Relaxed structures: Al5N2P2Sb

A uniaxial stress strained Al5N2P2Sb along [11-20]. Positive strain is tensile. Indices refer to the conventional cell of the ordered crystal (R3m). The atoms and the rest of the lattice relaxed, so that the only stress is the imposed one.

Al5N2P2Sb (R3m), relaxed in HSE12s:
{"group": "R3m", "cell": {"a": 3.579, "c": 46.342}, "sites": [["Al", "3a", 0, 0, 0.0034], ["Al", "3a", 0, 0, 0.1945], ["Al", "3a", 0, 0, 0.3871], ["Al", "3a", 0, 0, 0.5992], ["Al", "3a", 0, 0, 0.8107], ["N", "3a", 0, 0, 0.1535], ["N", "3a", 0, 0, 0.3473], ["P", "3a", 0, 0, 0.5485], ["P", "3a", 0, 0, 0.9529], ["Sb", "3a", 0, 0, 0.7529]]}

Al5N2P2Sb (R3m), +0.75% uniaxial strain along [11-20], relaxed in r2SCAN:
{"group": "Cm", "cell": {"a": 6.209, "b": 3.625, "c": 15.583, "beta": 97.43}, "sites": [["Al", "2a", 0.1138, 0.5, 0.8381], ["Al", "2a", 0.1886, 0, 0.5682], ["Al", "2a", 0.3058, 0.5, 0.4159], ["Al", "2a", 0.4016, 0, 0.202], ["Al", "2a", 0.4955, 0.5, 0.99], ["N", "2a", 0.1535, 0.5, 0.9585], ["N", "2a", 0.3473, 0.5, 0.5394], ["P", "2a", 0.0471, 0, 0.1417], ["P", "2a", 0.451, 0, 0.3544], ["Sb", "2a", 0.2458, 0, 0.7417]]}

Al5N2P2Sb (R3m), +0.75% uniaxial strain along [11-20], relaxed in PBEsol:
{"group": "Cm", "cell": {"a": 6.139, "b": 3.578, "c": 15.772, "beta": 97.28}, "sites": [["Al", "2a", 0.1148, 0.5, 0.8426], ["Al", "2a", 0.1882, 0, 0.5646], ["Al", "2a", 0.3055, 0.5, 0.4157], ["Al", "2a", 0.4017, 0, 0.2027], ["Al", "2a", 0.4963, 0.5, 0.9912], ["N", "2a", 0.1537, 0.5, 0.9614], ["N", "2a", 0.3466, 0.5, 0.5386], ["P", "2a", 0.0469, 0, 0.1411], ["P", "2a", 0.4504, 0, 0.3532], ["Sb", "2a", 0.246, 0, 0.7389]]}

Al5N2P2Sb (R3m), +0.75% uniaxial strain along [11-20], relaxed in HSE12s:
{"group": "Cm", "cell": {"a": 6.166, "b": 3.608, "c": 15.555, "beta": 97.33}, "sites": [["Al", "2a", 0.0045, 0, 0.0103], ["Al", "2a", 0.098, 0.5, 0.7978], ["Al", "2a", 0.194, 0, 0.5834], ["Al", "2a", 0.3116, 0.5, 0.4319], ["Al", "2a", 0.3856, 0, 0.1617], ["N", "2a", 0.1528, 0, 0.4605], ["N", "2a", 0.3464, 0, 0.042], ["P", "2a", 0.0492, 0.5, 0.6454], ["P", "2a", 0.4529, 0.5, 0.8586], ["Sb", "2a", 0.255, 0.5, 0.2585]]}

Al5N2P2Sb (R3m), +0.75% uniaxial strain along [11-20], relaxed in HSE06:
{"group": "Cm", "cell": {"a": 6.187, "b": 3.622, "c": 15.567, "beta": 97.34}, "sites": [["Al", "2a", 0.1143, 0.5, 0.8378], ["Al", "2a", 0.1885, 0, 0.5683], ["Al", "2a", 0.3059, 0.5, 0.4165], ["Al", "2a", 0.4019, 0, 0.2021], ["Al", "2a", 0.4955, 0.5, 0.9896], ["N", "2a", 0.1536, 0.5, 0.9581], ["N", "2a", 0.3473, 0.5, 0.5398], ["P", "2a", 0.0472, 0, 0.1414], ["P", "2a", 0.4507, 0, 0.3546], ["Sb", "2a", 0.2451, 0, 0.7417]]}

Al5N2P2Sb (R3m), +1.5% uniaxial strain along [11-20], relaxed in r2SCAN:
{"group": "Cm", "cell": {"a": 6.19, "b": 3.652, "c": 15.553, "beta": 97.22}, "sites": [["Al", "2a", 0.0055, 0, 0.0101], ["Al", "2a", 0.0976, 0.5, 0.7981], ["Al", "2a", 0.1938, 0, 0.5841], ["Al", "2a", 0.3121, 0.5, 0.4317], ["Al", "2a", 0.3852, 0, 0.1622], ["N", "2a", 0.1521, 0, 0.4605], ["N", "2a", 0.346, 0, 0.0417], ["P", "2a", 0.0496, 0.5, 0.6455], ["P", "2a", 0.4529, 0.5, 0.8582], ["Sb", "2a", 0.2552, 0.5, 0.258]]}

Al5N2P2Sb (R3m), +1.5% uniaxial strain along [11-20], relaxed in HSE12s:
{"group": "Cm", "cell": {"a": 6.153, "b": 3.635, "c": 15.525, "beta": 97.13}, "sites": [["Al", "2a", 0.1152, 0.5, 0.838], ["Al", "2a", 0.1876, 0, 0.5682], ["Al", "2a", 0.3062, 0.5, 0.4165], ["Al", "2a", 0.4027, 0, 0.2021], ["Al", "2a", 0.4946, 0.5, 0.9896], ["N", "2a", 0.1543, 0.5, 0.958], ["N", "2a", 0.3476, 0.5, 0.5396], ["P", "2a", 0.0471, 0, 0.1415], ["P", "2a", 0.4501, 0, 0.3547], ["Sb", "2a", 0.2444, 0, 0.7418]]}

Al5N2P2Sb (R3m), +1.5% uniaxial strain along [11-20], relaxed in HSE06:
{"group": "Cm", "cell": {"a": 6.171, "b": 3.649, "c": 15.541, "beta": 97.12}, "sites": [["Al", "2a", 0.1151, 0.5, 0.8377], ["Al", "2a", 0.1877, 0, 0.5682], ["Al", "2a", 0.3061, 0.5, 0.4164], ["Al", "2a", 0.4027, 0, 0.202], ["Al", "2a", 0.4947, 0.5, 0.9896], ["N", "2a", 0.1543, 0.5, 0.9581], ["N", "2a", 0.3477, 0.5, 0.5398], ["P", "2a", 0.0471, 0, 0.1416], ["P", "2a", 0.4501, 0, 0.3547], ["Sb", "2a", 0.2447, 0, 0.7419]]}

Al5N2P2Sb (R3m), +2.25% uniaxial strain along [11-20], relaxed in r2SCAN:
{"group": "Cm", "cell": {"a": 6.178, "b": 3.679, "c": 15.526, "beta": 97.02}, "sites": [["Al", "2a", 0.0065, 0, 0.0101], ["Al", "2a", 0.097, 0.5, 0.7982], ["Al", "2a", 0.1935, 0, 0.5842], ["Al", "2a", 0.3128, 0.5, 0.4317], ["Al", "2a", 0.3846, 0, 0.1624], ["N", "2a", 0.1515, 0, 0.4606], ["N", "2a", 0.3455, 0, 0.0417], ["P", "2a", 0.0501, 0.5, 0.6453], ["P", "2a", 0.4531, 0.5, 0.858], ["Sb", "2a", 0.2554, 0.5, 0.2578]]}

Al5N2P2Sb (R3m), +2.25% uniaxial strain along [11-20], relaxed in PBEsol:
{"group": "Cm", "cell": {"a": 6.119, "b": 3.631, "c": 15.694, "beta": 96.92}, "sites": [["Al", "2a", 0.1158, 0.5, 0.8418], ["Al", "2a", 0.1878, 0, 0.5647], ["Al", "2a", 0.3059, 0.5, 0.4157], ["Al", "2a", 0.4031, 0, 0.2024], ["Al", "2a", 0.4949, 0.5, 0.9909], ["N", "2a", 0.1538, 0.5, 0.9612], ["N", "2a", 0.3474, 0.5, 0.5389], ["P", "2a", 0.0468, 0, 0.1415], ["P", "2a", 0.4492, 0, 0.3536], ["Sb", "2a", 0.2453, 0, 0.7394]]}

Al5N2P2Sb (R3m), +2.25% uniaxial strain along [11-20], relaxed in HSE12s:
{"group": "Cm", "cell": {"a": 6.14, "b": 3.662, "c": 15.497, "beta": 96.94}, "sites": [["Al", "2a", 0.1158, 0.5, 0.8379], ["Al", "2a", 0.187, 0, 0.5681], ["Al", "2a", 0.3064, 0.5, 0.4164], ["Al", "2a", 0.4034, 0, 0.202], ["Al", "2a", 0.4937, 0.5, 0.9896], ["N", "2a", 0.1548, 0.5, 0.9579], ["N", "2a", 0.3482, 0.5, 0.5395], ["P", "2a", 0.0471, 0, 0.1417], ["P", "2a", 0.4496, 0, 0.3549], ["Sb", "2a", 0.2441, 0, 0.7419]]}

Al5N2P2Sb (R3m), +2.25% uniaxial strain along [11-20], relaxed in HSE06:
{"group": "Cm", "cell": {"a": 6.159, "b": 3.676, "c": 15.513, "beta": 96.93}, "sites": [["Al", "2a", 0.1158, 0.5, 0.8375], ["Al", "2a", 0.1869, 0, 0.5682], ["Al", "2a", 0.3062, 0.5, 0.4162], ["Al", "2a", 0.4033, 0, 0.2019], ["Al", "2a", 0.4939, 0.5, 0.9896], ["N", "2a", 0.1549, 0.5, 0.9581], ["N", "2a", 0.3481, 0.5, 0.5397], ["P", "2a", 0.047, 0, 0.1418], ["P", "2a", 0.4495, 0, 0.3549], ["Sb", "2a", 0.2445, 0, 0.742]]}

Al5N2P2Sb (R3m), +2.25% uniaxial strain along [11-20], other dimensions held, relaxed in r2SCAN:
{"group": "Cm", "cell": {"a": 6.232, "b": 3.679, "c": 15.613, "beta": 97.65}, "sites": [["Al", "2a", 0.0065, 0, 0.01], ["Al", "2a", 0.0971, 0.5, 0.7982], ["Al", "2a", 0.1933, 0, 0.5843], ["Al", "2a", 0.3111, 0.5, 0.4315], ["Al", "2a", 0.3863, 0, 0.1626], ["N", "2a", 0.1502, 0, 0.4609], ["N", "2a", 0.346, 0, 0.0421], ["P", "2a", 0.0498, 0.5, 0.6453], ["P", "2a", 0.4531, 0.5, 0.8578], ["Sb", "2a", 0.2566, 0.5, 0.2574]]}

Al5N2P2Sb (R3m), +2.25% uniaxial strain along [11-20], other dimensions held, relaxed in PBEsol:
{"group": "Cm", "cell": {"a": 6.151, "b": 3.631, "c": 15.803, "beta": 97.45}, "sites": [["Al", "2a", 0.0056, 0, 0.0087], ["Al", "2a", 0.0966, 0.5, 0.7975], ["Al", "2a", 0.193, 0, 0.5846], ["Al", "2a", 0.3093, 0.5, 0.4356], ["Al", "2a", 0.3867, 0, 0.1577], ["N", "2a", 0.1501, 0, 0.4618], ["N", "2a", 0.3472, 0, 0.0388], ["P", "2a", 0.0501, 0.5, 0.6466], ["P", "2a", 0.4533, 0.5, 0.8584], ["Sb", "2a", 0.2581, 0.5, 0.2604]]}

Al5N2P2Sb (R3m), +2.25% uniaxial strain along [11-20], other dimensions held, relaxed in HSE12s:
{"group": "Cm", "cell": {"a": 6.203, "b": 3.662, "c": 15.575, "beta": 97.63}, "sites": [["Al", "2a", 0.0063, 0, 0.0104], ["Al", "2a", 0.0968, 0.5, 0.7981], ["Al", "2a", 0.1933, 0, 0.5837], ["Al", "2a", 0.3111, 0.5, 0.4315], ["Al", "2a", 0.3864, 0, 0.1625], ["N", "2a", 0.1503, 0, 0.4607], ["N", "2a", 0.3459, 0, 0.0425], ["P", "2a", 0.05, 0.5, 0.645], ["P", "2a", 0.453, 0.5, 0.8581], ["Sb", "2a", 0.257, 0.5, 0.2575]]}

Al5N2P2Sb (R3m), +2.25% uniaxial strain along [11-20], other dimensions held, relaxed in HSE06:
{"group": "Cm", "cell": {"a": 6.226, "b": 3.676, "c": 15.583, "beta": 97.65}, "sites": [["Al", "2a", 0.0064, 0, 0.0105], ["Al", "2a", 0.0969, 0.5, 0.7982], ["Al", "2a", 0.1934, 0, 0.5838], ["Al", "2a", 0.3109, 0.5, 0.4313], ["Al", "2a", 0.3868, 0, 0.163], ["N", "2a", 0.1502, 0, 0.4604], ["N", "2a", 0.3459, 0, 0.0425], ["P", "2a", 0.0499, 0.5, 0.645], ["P", "2a", 0.453, 0.5, 0.858], ["Sb", "2a", 0.2565, 0.5, 0.2573]]}
